Relaxed structures: NdS2

In NdS2, every Nd atom was replaced by Sm or Eu. Each began in the structure of NdS2, and the atoms and the lattice relaxed within its symmetry.

NdS2 (P21/c), spin-polarized, relaxed in PBEsol (VASP):
{"group": "P2_1/c", "cell": {"a": 7.919, "b": 3.957, "c": 7.857, "beta": 90.21}, "sites": [["Nd", "4e", 0.2222, 0.7195, 0.1306], ["S", "4e", 0.136, 0.2388, 0.3755], ["S", "4e", 0.4983, 0.1635, 0.1091]]}

SmS2 (P21/c), spin-polarized, relaxed in PBEsol (VASP):
{"group": "P2_1/c", "cell": {"a": 7.991, "b": 3.926, "c": 7.749, "beta": 90.16}, "sites": [["S", "4e", 0.1383, 0.2422, 0.3765], ["S", "4e", 0.4985, 0.1683, 0.1076], ["Sm", "4e", 0.2167, 0.7286, 0.1304]]}

EuS2 (P21/c), spin-polarized, relaxed in PBEsol (VASP):
{"group": "P2_1/c", "cell": {"a": 8.076, "b": 3.923, "c": 7.729, "beta": 90.21}, "sites": [["Eu", "4e", 0.2144, 0.733, 0.1308], ["S", "4e", 0.137, 0.2436, 0.377], ["S", "4e", 0.4988, 0.169, 0.1066]]}
